Computed properties of NaThCuS3 (Cmcm)

This crystal was built from KThCuS3 (Cmcm) by replacing K by Na.

We optimised the atoms and lattice with plane-wave r2SCAN in our DFT code, keeping the symmetry. We then ran the hybrid HSE06 (VASP) on the result. For comparison we relaxed it with PBEsol (our DFT code) and the machine-learned potential SevenNet-0.

Computing times, on virtual CPUs of a shared Intel Xeon (Granite Rapids) server
Method | k-points | One run
r2SCAN (our DFT code) | 6×6×2 | 2.2 min on 2 CPUs
PBEsol (our DFT code) | 6×6×2 | 2.2 min on 1 CPU
r2SCAN+D4+SOC (our DFT code) | 6×6×2 | 12 min on 2 CPUs
HSE06 (VASP) | 4×4×1 | not given
SevenNet-0 | n/a | under 1 s on 1 CPU
One run is the wall time to compute the 12-atom cell from scratch, at fixed geometry with those k-points, plus any analysis of its bands, orbitals and charges, which differs between methods.

Spin-orbit coupling is left out of the properties listed below, though the crystal holds Th. The formation energy's elemental references include the S8 molecule.

The crystal is orthorhombic, Cmcm (No. 63), with a = 4.024 Å, b = 12.769 Å, c = 10.606 Å. Its sites are S 8f (0, 0.6354, 0.0771), 4c (0, 0.0773, 3/4); Na 4c (0, 0.2502, 1/4); Cu 4c (0, 0.5266, 1/4); Th 4a (0, 0, 0). Na has 6 S at 2.98 to 3.09 Å.

Property | Method and value
Band gap (eV) | r2SCAN gives 2.18, HSE06 gives 2.83, PBEsol gives 1.82
Formation energy (eV/atom) | r2SCAN gives −1.624, PBEsol gives −1.420, SevenNet-0 gives −1.396
Volume per atom (Å³) | r2SCAN gives 22.70, PBEsol gives 21.92, SevenNet-0 gives 22.94
Mean static permittivity | PBEsol gives 14.7
Bulk modulus (GPa) | PBEsol gives 38, SevenNet-0 gives 35
Harmonic-mean electron mass (m_e) | r2SCAN gives 1.144, PBEsol gives 1.081
Long-wavelength refractive index | PBEsol gives 2.53
Shear modulus (GPa) | PBEsol gives 18, SevenNet-0 gives 13
Debye temperature from elasticity (K) | PBEsol gives 221, SevenNet-0 gives 193

In r2SCAN the gap is nearly direct; the valence edge is mainly S p and Cu d; the conduction edge is mainly Th d.

At 0 K, r2SCAN finds no imaginary vibration at the zone centre.